Crystal record: Hf2TiRu3Al6 (Imm2)

Hf2TiRu3Al6 was derived from TiRuAl2 (F-43m) by replacing 66.7% of the Ti by Hf in an ordered pattern.

Our DFT code relaxed the cell in PBEsol, with our DFT code's soft PAW datasets, plane waves to 420 eV, Gaussian smearing of 0.02 eV. That geometry also served for the hybrid HSE06 (VASP). A copy was also relaxed with the machine-learned potential PET-MAD-S 1.6 and r2SCAN (VASP).

Computing times, on virtual CPUs of a shared AMD EPYC server
Method | k-points | One run
PBEsol (our DFT code) | 6×6×6 | 75 s on 1 CPU
r2SCAN (VASP) | 6×6×6 | not given
PBE0 (VASP) | 3×3×3 | not given
HSE06 (VASP) | 3×3×3 | not given
PET-MAD-S 1.6 | n/a | under 1 s on 1 CPU
One run is the wall time to compute the 12-atom cell from scratch, at fixed geometry with those k-points, plus any analysis of its bands, orbitals and charges, which differs between methods.

The crystal is orthorhombic (Imm2). Its primitive cell in POSCAR format:
Hf2TiRu3Al6
1.0
-3.097 0 -3.097
0 -6.2781 0
-6.1931 3.1391 3.0961
Al Hf Ti Ru
6 2 1 3
Direct
0.9951 0.5036 0.0097
0.3382 0.1606 0.3236
0.6667 0.8367 0.6667
0.5062 0.7316 0.9875
0.8271 0.4107 0.3458
0.1667 0.1056 0.6667
0.0024 0.9983 0.9953
0.331 0.6697 0.3381
0.6667 0.3305 0.6667
0.5041 0.2549 0.9918
0.8292 0.9298 0.3416
0.1667 0.5679 0.6667

At 0 K, PBEsol finds no imaginary vibration at the zone centre.

Property | PBEsol | HSE06 | PET-MAD-S 1.6 | r2SCAN
Band gap (eV) | 0.19 | 0.56 | n/a | 0.35
Formation energy (eV/atom) | −0.511 | n/a | −0.578 | −0.589
Volume per atom (Å³) | 15.05 | n/a | 15.31 | 15.18
Bulk modulus (GPa) | 166 | n/a | 162 | n/a
Shear modulus (GPa) | 43 | n/a | 51 | n/a
Debye temperature from elasticity (K) | 317 | n/a | 345 | n/a

The PBEsol gap is so narrow that the bands may be crossed or inverted.